Relaxed structures: SrZnO2

In SrZnO2 at 8 GPa, every Sr atom was replaced by Ba or Pb. Each began in the structure of SrZnO2, and the atoms and the lattice relaxed at 8 GPa within its symmetry.

SrZnO2 (Pnma), at 8 GPa, relaxed in B3LYP:
{"group": "Pnma", "cell": {"a": 5.749, "b": 3.301, "c": 11.162}, "sites": [["O", "4c", 0.0688, 0.25, 0.2582], ["O", "4c", 0.2458, 0.75, 0.037], ["Sr", "4c", 0.1722, 0.25, 0.8665], ["Zn", "4c", 0.1821, 0.75, 0.626]]}

BaZnO2 (Cmcm), at 8 GPa, relaxed in HSE06:
{"group": "Cmcm", "cell": {"a": 3.402, "b": 11.749, "c": 5.789}, "sites": [["Ba", "4c", 0, 0.1265, 0.75], ["O", "4b", 0, 0.5, 0], ["O", "4c", 0, 0.195, 0.25], ["Zn", "4c", 0, 0.39, 0.75]]}

BaZnO2 (started in Cmcm), at 8 GPa, relaxed in PBEsol:
{"group": "Pnma", "cell": {"a": 5.728, "b": 3.381, "c": 11.676}, "sites": [["Ba", "4c", 0.2497, 0.75, 0.3765], ["O", "4c", 0.0003, 0.75, 0.75], ["O", "4c", 0.2499, 0.75, 0.0538], ["Zn", "4c", 0.2497, 0.25, 0.139]]}

BaZnO2 (started in Cmcm), at 8 GPa, relaxed in r2SCAN:
{"group": "Pnma", "cell": {"a": 5.774, "b": 3.406, "c": 11.765}, "sites": [["Ba", "4c", 0.2499, 0.75, 0.3772], ["O", "4c", 0.0001, 0.75, 0.75], ["O", "4c", 0.25, 0.25, 0.5564], ["Zn", "4c", 0.25, 0.25, 0.1405]]}

BaZnO2 (Cmcm), at 8 GPa, relaxed in B3LYP:
{"group": "Cmcm", "cell": {"a": 3.439, "b": 11.871, "c": 5.86}, "sites": [["Ba", "4c", 0, 0.1271, 0.75], ["O", "4b", 0, 0.5, 0], ["O", "4c", 0, 0.1941, 0.25], ["Zn", "4c", 0, 0.391, 0.75]]}

PbZnO2 (Pnma), at 8 GPa, relaxed in HSE06:
{"group": "Pnma", "cell": {"a": 5.921, "b": 3.391, "c": 11.009}, "sites": [["O", "4c", 0.1462, 0.25, 0.2467], ["O", "4c", 0.162, 0.25, 0.5552], ["Pb", "4c", 0.0088, 0.25, 0.859], ["Zn", "4c", 0.0224, 0.75, 0.603]]}

PbZnO2 (Pnma), at 8 GPa, relaxed in PBEsol:
{"group": "Pnma", "cell": {"a": 5.682, "b": 3.397, "c": 10.768}, "sites": [["O", "4c", 0.1342, 0.25, 0.2458], ["O", "4c", 0.1871, 0.25, 0.5417], ["Pb", "4c", 0.0657, 0.25, 0.8596], ["Zn", "4c", 0.0619, 0.75, 0.6041]]}

PbZnO2 (Pnma), at 8 GPa, relaxed in B3LYP:
{"group": "Pnma", "cell": {"a": 6.086, "b": 3.406, "c": 11.237}, "sites": [["O", "4c", 0.147, 0.25, 0.2505], ["O", "4c", 0.1571, 0.25, 0.5568], ["Pb", "4c", 0.0038, 0.75, 0.1429], ["Zn", "4c", 0.0144, 0.75, 0.6015]]}
